Relaxed structures: GeCu2O4

In GeCu2O4, one Ge atom in 4 was replaced by V, Fe or Nb. All runs used one cell of 28 atoms, in which the atoms and the lattice relaxed.

GeCu2O4 (C2/c), spin-polarized, relaxed in r2SCAN+rVV10:
{"group": "C2/c", "cell": {"a": 7.886, "b": 7.885, "c": 6.184, "beta": 129.59}, "sites": [["Cu", "4a", 0, 0, 0], ["Cu", "4d", 0.25, 0.25, 0.5], ["Ge", "4e", 0, 0.375, 0.75], ["O", "8f", 0.0234, 0.2449, 0.5367], ["O", "8f", 0.2366, 0.4949, 0.4629]]}

V substituting for Ge in GeCu2O4 (C2/c), 1 in 4, spin-polarized, relaxed in r2SCAN:
{"group": "C222", "cell": {"a": 7.892, "b": 9.799, "c": 7.896}, "sites": [["Cu", "8l", 0.1243, 0.124, 0.874], ["Cu", "8l", 0.1259, 0.3731, 0.6238], ["Ge", "2d", 0, 0, 0.5], ["Ge", "4k", 0.25, 0.25, 0.2492], ["O", "8l", 0.1187, 0.3534, 0.3787], ["O", "8l", 0.1212, 0.1458, 0.1187], ["O", "8l", 0.1279, 0.3994, 0.8716], ["O", "8l", 0.1305, 0.1037, 0.6298], ["V", "2b", 0, 0.5, 0]]}

V substituting for Ge in GeCu2O4 (C2/c), 1 in 4, spin-polarized, relaxed in PBEsol (doubtful: it relaxed to a cell whose proportions differ from the given one's by over 8%):
{"group": "C222", "cell": {"a": 7.874, "b": 9.971, "c": 7.866}, "sites": [["Cu", "8l", 0.1252, 0.1252, 0.8737], ["Cu", "8l", 0.1261, 0.3729, 0.6253], ["Ge", "2d", 0, 0, 0.5], ["Ge", "4k", 0.25, 0.25, 0.2497], ["O", "8l", 0.1173, 0.352, 0.3806], ["O", "8l", 0.1188, 0.148, 0.1172], ["O", "8l", 0.1292, 0.4016, 0.871], ["O", "8l", 0.1316, 0.1025, 0.6311], ["V", "2b", 0, 0.5, 0]]}

V substituting for Ge in GeCu2O4 (C2/c), 1 in 4, spin-polarized, relaxed in r2SCAN+rVV10:
{"group": "C2", "cell": {"a": 9.524, "b": 7.901, "c": 7.908, "beta": 90.01}, "sites": [["Cu", "4c", 0.1238, 0.6244, 0.1259], ["Cu", "4c", 0.1238, 0.3756, 0.874], ["Cu", "4c", 0.1266, 0.8742, 0.3762], ["Cu", "4c", 0.1266, 0.1258, 0.6238], ["Ge", "2b", 0, 0.5, 0.5], ["Ge", "4c", 0.25, 0.75, 0.7506], ["O", "4c", 0.1039, 0.1275, 0.872], ["O", "4c", 0.1039, 0.8725, 0.1279], ["O", "4c", 0.1071, 0.63, 0.3707], ["O", "4c", 0.1072, 0.37, 0.6293], ["O", "4c", 0.1425, 0.6216, 0.8808], ["O", "4c", 0.1425, 0.3784, 0.1192], ["O", "4c", 0.1429, 0.8807, 0.6218], ["O", "4c", 0.143, 0.1193, 0.3782], ["V", "2a", 0, 0, 0]]}

Fe substituting for Ge in GeCu2O4 (C2/c), 1 in 4, spin-polarized, relaxed in r2SCAN:
{"group": "C2", "cell": {"a": 9.649, "b": 7.897, "c": 7.91, "beta": 90.26}, "sites": [["Cu", "4c", 0.1267, 0.8743, 0.3756], ["Cu", "4c", 0.1273, 0.1268, 0.6238], ["Cu", "4c", 0.1285, 0.3751, 0.8735], ["Cu", "4c", 0.1295, 0.625, 0.1268], ["Fe", "2a", 0, 0.002, 0], ["Ge", "2b", 0, 0.5012, 0.5], ["Ge", "4c", 0.2499, 0.7491, 0.7511], ["O", "4c", 0.1054, 0.8638, 0.1364], ["O", "4c", 0.1057, 0.6306, 0.3712], ["O", "4c", 0.106, 0.3716, 0.629], ["O", "4c", 0.1089, 0.1347, 0.8624], ["O", "4c", 0.1453, 0.3796, 0.1184], ["O", "4c", 0.1455, 0.6189, 0.8813], ["O", "4c", 0.1457, 0.1183, 0.3791], ["O", "4c", 0.1465, 0.8806, 0.6189]]}

Fe substituting for Ge in GeCu2O4 (C2/c), 1 in 4, spin-polarized, relaxed in r2SCAN+rVV10:
{"group": "C2", "cell": {"a": 9.378, "b": 7.915, "c": 7.924, "beta": 90.13}, "sites": [["Cu", "4c", 0.1261, 0.8746, 0.3757], ["Cu", "4c", 0.1267, 0.1266, 0.6238], ["Cu", "4c", 0.1287, 0.3751, 0.8737], ["Cu", "4c", 0.1301, 0.625, 0.1269], ["Fe", "2a", 0, 0.0017, 0], ["Ge", "2b", 0, 0.5007, 0.5], ["Ge", "4c", 0.2497, 0.7494, 0.7511], ["O", "4c", 0.1086, 0.6301, 0.3714], ["O", "4c", 0.1086, 0.3716, 0.6289], ["O", "4c", 0.1088, 0.8642, 0.1356], ["O", "4c", 0.1125, 0.134, 0.8633], ["O", "4c", 0.1419, 0.6194, 0.8811], ["O", "4c", 0.1423, 0.3793, 0.1188], ["O", "4c", 0.1425, 0.1192, 0.3788], ["O", "4c", 0.1431, 0.8804, 0.6197]]}

Nb substituting for Ge in GeCu2O4 (C2/c), 1 in 4, spin-polarized, relaxed in r2SCAN:
{"group": "C222", "cell": {"a": 7.938, "b": 9.926, "c": 7.952}, "sites": [["Cu", "8l", 0.1192, 0.3737, 0.1291], ["Cu", "8l", 0.1287, 0.1299, 0.3813], ["Ge", "2c", 0, 0.5, 0.5], ["Ge", "4k", 0.25, 0.25, 0.7508], ["Nb", "2a", 0, 0, 0], ["O", "8l", 0.1178, 0.1477, 0.6241], ["O", "8l", 0.1239, 0.3535, 0.8827], ["O", "8l", 0.1287, 0.3963, 0.3721], ["O", "8l", 0.1346, 0.1087, 0.1355]]}

Nb substituting for Ge in GeCu2O4 (C2/c), 1 in 4, spin-polarized, relaxed in PBEsol (doubtful: it relaxed to a cell whose proportions differ from the given one's by over 8%):
{"group": "C222", "cell": {"a": 7.918, "b": 10.107, "c": 7.923}, "sites": [["Cu", "8l", 0.12, 0.373, 0.1292], ["Cu", "8l", 0.1289, 0.1305, 0.3801], ["Ge", "2c", 0, 0.5, 0.5], ["Ge", "4k", 0.25, 0.25, 0.7507], ["Nb", "2a", 0, 0, 0], ["O", "8l", 0.1161, 0.1496, 0.6222], ["O", "8l", 0.1217, 0.3514, 0.8843], ["O", "8l", 0.13, 0.3978, 0.3705], ["O", "8l", 0.1355, 0.1064, 0.136]]}

Nb substituting for Ge in GeCu2O4 (C2/c), 1 in 4, spin-polarized, relaxed in r2SCAN+rVV10:
{"group": "C222", "cell": {"a": 7.948, "b": 9.643, "c": 7.96}, "sites": [["Cu", "8l", 0.1193, 0.1255, 0.8711], ["Cu", "8l", 0.1284, 0.3707, 0.6187], ["Ge", "2d", 0, 0, 0.5], ["Ge", "4k", 0.25, 0.25, 0.2495], ["Nb", "2b", 0, 0.5, 0], ["O", "8l", 0.1185, 0.3562, 0.3753], ["O", "8l", 0.1245, 0.143, 0.1179], ["O", "8l", 0.1283, 0.1071, 0.6274], ["O", "8l", 0.1342, 0.3878, 0.8648]]}
